Relaxed structures: LiFePO4

The crystal structure of LiFePO4 was changed from Pnma to Fdd2 or I-4. The composition was held, and the atoms and the lattice relaxed within each structure's symmetry.

LiFePO4 (Fdd2), spin-polarized, relaxed in PBE (VASP):
{"group": "Fdd2", "cell": {"a": 5.661, "b": 11.252, "c": 9.343}, "sites": [["Fe", "8a", 0, 0, 0.8057], ["Li", "8a", 0, 0, 0.4336], ["O", "16b", 0.0813, 0.1781, 0.4783], ["O", "16b", 0.1059, 0.3295, 0.2742], ["P", "8a", 0, 0, 0.1298]]}

LiFePO4 (I-4), spin-polarized, relaxed in PBE (VASP):
{"group": "I-4", "cell": {"a": 4.36, "c": 9.12}, "sites": [["Fe", "2c", 0, 0.5, 0.25], ["Li", "2b", 0, 0, 0.5], ["O", "8g", 0.1851, 0.2283, 0.0975], ["P", "2a", 0, 0, 0]]}
